Relaxed structures: Ta5Si3

The amount of Sb in Ta5Si3 was varied, by putting it in place of one Si atom (9-fold site) in cells of 32 and 16 atoms. In each cell the atoms and the lattice relaxed.

Ta5Si3 (I4/mcm), relaxed in PBEsol (VASP):
{"group": "I4/mcm", "cell": {"a": 6.505, "c": 11.822}, "sites": [["Si", "4a", 0, 0, 0.25], ["Si", "8h", 0.1302, 0.3698, 0], ["Ta", "4c", 0, 0, 0], ["Ta", "16l", 0.1646, 0.3354, 0.3497]]}

Ta5Si3 (I4/mcm), relaxed in rSCAN (VASP):
{"group": "I4/mcm", "cell": {"a": 6.529, "c": 11.877}, "sites": [["Si", "4a", 0, 0, 0.25], ["Si", "8h", 0.1297, 0.3703, 0], ["Ta", "4c", 0, 0, 0], ["Ta", "16l", 0.1649, 0.3351, 0.35]]}

Sb substituting for Si (9-fold site) in Ta5Si3 (I4/mcm), 8.33% Sb, relaxed in PBEsol (VASP):
{"group": "Amm2", "cell": {"a": 9.247, "b": 11.883, "c": 9.281}, "sites": [["Sb", "2a", 0, 0, 0.3872], ["Si", "2a", 0, 0, 0.1107], ["Si", "2b", 0.5, 0, 0.6232], ["Si", "2b", 0.5, 0, 0.8822], ["Si", "4c", 0.1312, 0, 0.7505], ["Si", "4c", 0.3695, 0, 0.25], ["Si", "8f", 0.2515, 0.2483, 0.4976], ["Ta", "4c", 0.2509, 0, 0.9997], ["Ta", "4c", 0.2579, 0, 0.5044], ["Ta", "4d", 0, 0.1508, 0.9142], ["Ta", "4d", 0, 0.1593, 0.5988], ["Ta", "4e", 0.5, 0.1494, 0.4148], ["Ta", "4e", 0.5, 0.1508, 0.086], ["Ta", "8f", 0.1688, 0.1538, 0.2424], ["Ta", "8f", 0.3361, 0.1505, 0.75]]}

Sb substituting for Si (9-fold site) in Ta5Si3 (I4/mcm), 16.7% Sb, relaxed in PBEsol (VASP):
{"group": "Fmm2", "cell": {"a": 9.303, "b": 11.94, "c": 9.36}, "sites": [["Sb", "4a", 0, 0, 0.1396], ["Si", "4a", 0, 0, 0.8645], ["Si", "8b", 0.25, 0.25, 0.2449], ["Si", "8d", 0.1313, 0, 0.5005], ["Ta", "8c", 0, 0.1495, 0.6647], ["Ta", "8c", 0, 0.1604, 0.35], ["Ta", "8d", 0.2428, 0, 0.7542], ["Ta", "16e", 0.1678, 0.154, 0.9919]]}

Sb substituting for Si (9-fold site) in Ta5Si3 (I4/mcm), 16.7% Sb, relaxed in rSCAN (VASP):
{"group": "Fmm2", "cell": {"a": 9.334, "b": 12.0, "c": 9.399}, "sites": [["Sb", "4a", 0, 0, 0.8607], ["Si", "4a", 0, 0, 0.1352], ["Si", "8b", 0.25, 0.25, 0.2551], ["Si", "8d", 0.131, 0, 0.4995], ["Ta", "8c", 0, 0.1491, 0.3351], ["Ta", "8c", 0, 0.1604, 0.6501], ["Ta", "8d", 0.2427, 0, 0.2457], ["Ta", "16e", 0.168, 0.1539, 0.0083]]}
